Relaxed structures: GdNiBi2

In GdNiBi2, every Gd atom was replaced by Sc or Dy. Each began in the structure of GdNiBi2, and the atoms and the lattice relaxed within its symmetry.

GdNiBi2 (P4/nmm), spin-polarized, relaxed in r2SCAN (VASP):
{"group": "P4/nmm", "origin": 2, "cell": {"a": 4.528, "c": 9.504}, "sites": [["Bi", "2b", 0.25, 0.75, 0.5], ["Bi", "2c", 0.25, 0.25, 0.1433], ["Gd", "2c", 0.25, 0.25, 0.7719], ["Ni", "2a", 0.25, 0.75, 0]]}

ScNiBi2 (P4/nmm), held on the lattice of GdNiBi2, relaxed in PBEsol (VASP):
{"group": "P4/nmm", "origin": 2, "cell": {"a": 4.488, "c": 9.311}, "sites": [["Bi", "2b", 0.25, 0.75, 0.5], ["Bi", "2c", 0.25, 0.25, 0.154], ["Ni", "2a", 0.25, 0.75, 0], ["Sc", "2c", 0.25, 0.25, 0.7891]]}

ScNiBi2 (P4/nmm), held on the lattice of GdNiBi2, relaxed in r2SCAN (VASP):
{"group": "P4/nmm", "origin": 2, "cell": {"a": 4.528, "c": 9.502}, "sites": [["Bi", "2b", 0.25, 0.75, 0.5], ["Bi", "2c", 0.25, 0.25, 0.148], ["Ni", "2a", 0.25, 0.75, 0], ["Sc", "2c", 0.25, 0.25, 0.789]]}
